Relaxed structures: Cu2InAlO4

In Cu2InAlO4, one In atom in 4 was replaced by Cd, Hg or Pb. All runs used one cell of 32 atoms, in which the atoms and the lattice relaxed.

Cu2InAlO4 (R-3m), relaxed in PBE (VASP):
{"group": "R-3m", "cell": {"a": 3.111, "c": 35.005}, "sites": [["Al", "3a", 0, 0, 0], ["Cu", "6c", 0, 0, 0.254], ["In", "3b", 0, 0, 0.5], ["O", "6c", 0, 0, 0.2007], ["O", "6c", 0, 0, 0.3074]]}

Cd substituting for In in Cu2InAlO4 (R-3m), 1 in 4, relaxed in PBE (VASP):
{"group": "R-3m", "cell": {"a": 6.216, "c": 35.084}, "sites": [["Al", "3b", 0, 0, 0.5], ["Al", "9d", 0, 0.5, 0.5], ["Cd", "3a", 0, 0, 0], ["Cu", "6c", 0, 0, 0.246], ["Cu", "18h", 0.0196, 0.5098, 0.2459], ["In", "9e", 0, 0.5, 0], ["O", "6c", 0, 0, 0.1926], ["O", "6c", 0, 0, 0.2986], ["O", "18h", 0.0003, 0.5002, 0.1926], ["O", "18h", 0.0131, 0.5065, 0.298]]}

Hg substituting for In in Cu2InAlO4 (R-3m), 1 in 4, spin-polarized, relaxed in PBE (VASP):
{"group": "R-3m", "cell": {"a": 6.23, "c": 35.213}, "sites": [["Al", "3b", 0, 0, 0.5], ["Al", "9d", 0, 0.5, 0.5], ["Cu", "6c", 0, 0, 0.2461], ["Cu", "18h", 0.0247, 0.5123, 0.2454], ["Hg", "3a", 0, 0, 0], ["In", "9e", 0, 0.5, 0], ["O", "6c", 0, 0, 0.1927], ["O", "6c", 0, 0, 0.2989], ["O", "18h", 0.0001, 0.5001, 0.8077], ["O", "18h", 0.0205, 0.5102, 0.2973]]}

Pb substituting for In in Cu2InAlO4 (R-3m), 1 in 4, spin-polarized, relaxed in PBE (VASP):
{"group": "R-3m", "cell": {"a": 6.269, "c": 35.248}, "sites": [["Al", "3a", 0, 0, 0], ["Al", "9e", 0, 0.5, 0], ["Cu", "6c", 0, 0, 0.254], ["Cu", "18h", 0.0217, 0.5109, 0.7451], ["In", "9d", 0, 0.5, 0.5], ["O", "6c", 0, 0, 0.2007], ["O", "6c", 0, 0, 0.3074], ["O", "18h", 0.0003, 0.5001, 0.3079], ["O", "18h", 0.0172, 0.5086, 0.7976], ["Pb", "3b", 0, 0, 0.5]]}
